Relaxed structures: ScAlO3

Biaxial strain was applied to ScAlO3 in the (100) plane. Positive strain is tensile. Indices refer to the conventional cell of the ordered crystal (Cm). The atoms and the rest of the lattice relaxed, so that the only stress is the imposed one.

ScAlO3 (Cm), -1.5% biaxial strain in the (100) plane, relaxed in PBEsol (VASP):
{"group": "Cm", "cell": {"a": 12.737, "b": 3.063, "c": 5.825, "beta": 105.35}, "sites": [["Al", "2a", 0.0923, 0, 0.79], ["Al", "2a", 0.1594, 0.5, 0.3058], ["O", "2a", 0.011, 0.5, 0.2462], ["O", "2a", 0.0119, 0.5, 0.7328], ["O", "2a", 0.1581, 0, 0.1019], ["O", "2a", 0.1644, 0, 0.5582], ["O", "2a", 0.3125, 0.5, 0.4302], ["O", "2a", 0.3334, 0.5, 0.908], ["Sc", "2a", 0.338, 0, 0.6928], ["Sc", "2a", 0.419, 0.5, 0.234]]}

ScAlO3 (Cm), -0.75% biaxial strain in the (100) plane, relaxed in PBEsol (VASP):
{"group": "Cm", "cell": {"a": 12.624, "b": 3.086, "c": 5.869, "beta": 104.94}, "sites": [["Al", "2a", 0.0935, 0, 0.7935], ["Al", "2a", 0.1589, 0.5, 0.3079], ["O", "2a", 0.0096, 0.5, 0.2533], ["O", "2a", 0.0141, 0.5, 0.7412], ["O", "2a", 0.1577, 0, 0.1049], ["O", "2a", 0.1646, 0, 0.5589], ["O", "2a", 0.313, 0.5, 0.428], ["O", "2a", 0.3331, 0.5, 0.9002], ["Sc", "2a", 0.3388, 0, 0.6878], ["Sc", "2a", 0.4168, 0.5, 0.2245]]}

ScAlO3 (Cm), +0.75% biaxial strain in the (100) plane, relaxed in PBEsol (VASP):
{"group": "Cm", "cell": {"a": 12.41, "b": 3.133, "c": 5.958, "beta": 105.02}, "sites": [["Al", "2a", 0.096, 0, 0.7981], ["Al", "2a", 0.1579, 0.5, 0.3101], ["O", "2a", 0.0065, 0.5, 0.2566], ["O", "2a", 0.0178, 0.5, 0.7499], ["O", "2a", 0.1578, 0, 0.1093], ["O", "2a", 0.1638, 0, 0.5586], ["O", "2a", 0.3141, 0.5, 0.4283], ["O", "2a", 0.3324, 0.5, 0.8909], ["Sc", "2a", 0.3403, 0, 0.6836], ["Sc", "2a", 0.4134, 0.5, 0.2146]]}

ScAlO3 (Cm), +1.5% biaxial strain in the (100) plane, relaxed in PBEsol (VASP):
{"group": "Cm", "cell": {"a": 12.305, "b": 3.156, "c": 6.002, "beta": 105.27}, "sites": [["Al", "2a", 0.3425, 0, 0.6893], ["Al", "2a", 0.4027, 0.5, 0.2002], ["O", "2a", 0.1682, 0, 0.1122], ["O", "2a", 0.1853, 0, 0.5701], ["O", "2a", 0.3369, 0.5, 0.4421], ["O", "2a", 0.3416, 0.5, 0.8889], ["O", "2a", 0.4804, 0, 0.2473], ["O", "2a", 0.4952, 0, 0.7446], ["Sc", "2a", 0.0883, 0, 0.7883], ["Sc", "2a", 0.159, 0.5, 0.317]]}

ScAlO3 (Cm), +1.5% biaxial strain in the (100) plane, other dimensions held, relaxed in PBEsol (VASP):
{"group": "Cm", "cell": {"a": 12.526, "b": 3.156, "c": 6.003, "beta": 105.07}, "sites": [["Al", "2a", 0.3427, 0, 0.691], ["Al", "2a", 0.4055, 0.5, 0.2025], ["O", "2a", 0.1632, 0, 0.1096], ["O", "2a", 0.1869, 0, 0.5753], ["O", "2a", 0.3353, 0.5, 0.4374], ["O", "2a", 0.3448, 0.5, 0.8911], ["O", "2a", 0.4824, 0, 0.2507], ["O", "2a", 0.4933, 0, 0.7391], ["Sc", "2a", 0.0856, 0, 0.7852], ["Sc", "2a", 0.1603, 0.5, 0.3183]]}
